SrAuAg2 (R3m)

The starting structure is a calculated one from the Alexandria database (agm003166444).

r2SCAN: meta-GGA DFT (VASP), gave the structure
HSE06: hybrid DFT (VASP), at the r2SCAN geometry
PBEsol: plane-wave DFT (VASP), relaxed for itself
PET-OMat-S: machine-learned potential, relaxed for itself

Computing times, on virtual CPUs of a shared Intel Xeon server
Method | k-points | One run
r2SCAN (VASP) | 9×9×9 | not given
r2SCAN (GPAW) | 9×9×9 | 91 s on 8 CPUs
PBEsol (VASP) | 9×9×9 | not given
MS0 (VASP) | 9×9×9 | not given
HSE06 (VASP) | 8×8×8 | not given
HSE12s (VASP) | 8×8×8 | not given
PET-OMat-S | n/a | under 1 s on 1 CPU
One run is the wall time to compute the 4-atom cell from scratch, at fixed geometry with those k-points, plus any analysis of its bands, orbitals and charges, which differs between methods. HSE06 (VASP) takes its exact exchange from every second k-point along each axis.

The Fermi velocity is from interpolated bands, which at times puts it 10 to 20% too low. HSE06 tends to make a metal's bands too wide and its moments too large, so a GGA is often nearer to measurement. The density of states is a broadened average over interpolated bands, and can be 20% or more from the value at the Fermi level itself.

Property | Method and value
Formation energy (eV/atom) | r2SCAN gives −0.367, PBEsol gives −0.309, PET-OMat-S gives −0.370
Volume per atom (Å³) | r2SCAN gives 24.61, PBEsol gives 23.80, PET-OMat-S gives 25.20
Bulk modulus (GPa) | PET-OMat-S gives 42
Density of states at E_F (states/eV per atom) | r2SCAN gives 0.31, HSE06 gives 0.28, PBEsol gives 0.34
Shear modulus (GPa) | PET-OMat-S gives 18
Debye temperature from elasticity (K) | PET-OMat-S gives 166
Highest phonon at Γ (cm⁻¹) | PBEsol gives 165, PET-OMat-S gives 147
Mean Fermi velocity (10⁵ m/s) | r2SCAN gives 8.2, HSE06 gives 9.4, PBEsol gives 8.1

It has no band gap in r2SCAN. It has none in HSE06 or HSE12s either. Local-orbital LDA in the program SIESTA disagrees on the bulk modulus, giving 63 GPa.

At 0 K, PBEsol finds no imaginary vibration at the zone centre.

The crystal is trigonal (R3m). Its primitive cell in POSCAR format:
SrAuAg2
1.0
0 2.7187 -5.1273
2.3544 -1.3593 -5.1273
-2.3544 -1.3593 -5.1273
Sr Ag Au
1 2 1
Direct
0.9998 0.9998 0.9998
0.2048 0.2048 0.2048
0.501 0.501 0.501
0.7911 0.7911 0.7911